Relaxed structures: K2PbSeTe

In K2PbSeTe, a fraction x of the Pb atoms was replaced by Sn. Every composition used one cell of 10 atoms with 2 of these sites, and the atoms and the lattice relaxed.

K2PbSeTe (P21/m), relaxed in TM (VASP):
{"group": "P2_1/m", "cell": {"a": 9.327, "b": 4.524, "c": 9.651, "beta": 101.95}, "sites": [["K", "2e", 0.1408, 0.75, 0.3926], ["K", "2e", 0.2968, 0.75, 0.895], ["Pb", "2e", 0.4897, 0.25, 0.6282], ["Se", "2e", 0.2088, 0.25, 0.6516], ["Te", "2e", 0.3487, 0.25, 0.1839]]}

K4SnPbSe2Te2 (Pm), relaxed in TM (VASP):
{"group": "Pm", "cell": {"a": 9.231, "b": 4.472, "c": 9.652, "beta": 102.43}, "sites": [["K", "1a", 0.7043, 0, 0.1036], ["K", "1a", 0.8611, 0, 0.6171], ["K", "1b", 0.1366, 0.5, 0.3929], ["K", "1b", 0.302, 0.5, 0.891], ["Pb", "1a", 0.4926, 0, 0.6206], ["Se", "1a", 0.2092, 0, 0.6478], ["Se", "1b", 0.7785, 0.5, 0.3531], ["Sn", "1b", 0.5051, 0.5, 0.3704], ["Te", "1a", 0.352, 0, 0.1861], ["Te", "1b", 0.6586, 0.5, 0.8173]]}
